Crystal record: LuFe4B (P6/mmm)

The starting structure is Materials Project mp-1101759.

Method
VASP relaxed the atoms and the lattice in PBE, with PBE PAW potentials (B, Fe_pv, Lu_3), a 520 eV cutoff, Gaussian smearing of 0.1 eV and 6×6×4 k-points along the computed cell's own vectors. The spins are collinear and spin–orbit coupling is left out, so no moment has an orbital part. An atom's moment is the part within a sphere round it, so the atoms' moments needn't add up to the cell's. In a test, such moments on V to Ni lay typically 0.2 to 0.4 μB from measured ordered moments. In a test, a search of spin orders like the one below ended with antiparallel spins for three in four known antiferromagnets, and with parallel ones for seven in eight ferromagnets.

Computing times, on virtual CPUs of a shared server
Method | k-points | Work | Runs | Total CPU time
PBE (VASP) | 6×6×4 | 1 cell of 12 atoms, relaxed | 7 | 10 h
A total includes any relaxation, mostly from another method's geometry, and further runs for band edges, spin states, other properties or references, whose cells and meshes can differ.

The PBE formation energy is against the pure elements, each relaxed by the same method, and has no fitted corrections. In a test on known compounds, such values lay typically 0.05 eV per atom from measured enthalpies, and over 0.18 in one case of ten. It doesn't show whether the crystal is stable against other compounds.

Structure
The crystal is hexagonal, P6/mmm (No. 191), with a = 5.005 Å, c = 7.006 Å. These and the sites are of the conventional cell, and the computed one has 12 atoms.

Element | Site | Position | Spin moment in PBE (μB)
B | 2d | 1/3, 2/3, 1/2 | −0.12
Fe | 2c | 1/3, 2/3, 0 | 2.46
Fe | 6i | 0, 1/2, 0.2861 | 1.92
Lu | 1a | 0, 0, 0 | −0.31
Lu | 1b | 0, 0, 1/2 | −0.31

Results
Net spin moment of the 12-atom cell: PBE gives 15.28 μB
Formation energy: PBE gives −0.265 eV/atom
Volume: PBE gives 12.66 Å³ per atom

In PBE the state given has parallel spins, and no gap or one of under 0.1 eV. Its spins started with sizes of 3 μB on Fe. The crystal was first relaxed from a start with parallel spins, and two other patterns of signs were then tried at that geometry. The first state is the one given. The nearest other had antiparallel spins that cancel, and lay 19 meV per atom of Fe above it. An order that wasn't tried may lie lower. The relaxation kept the symmetry of the atoms and their starting spins. Any distortions of under 0.02 Å were then averaged out.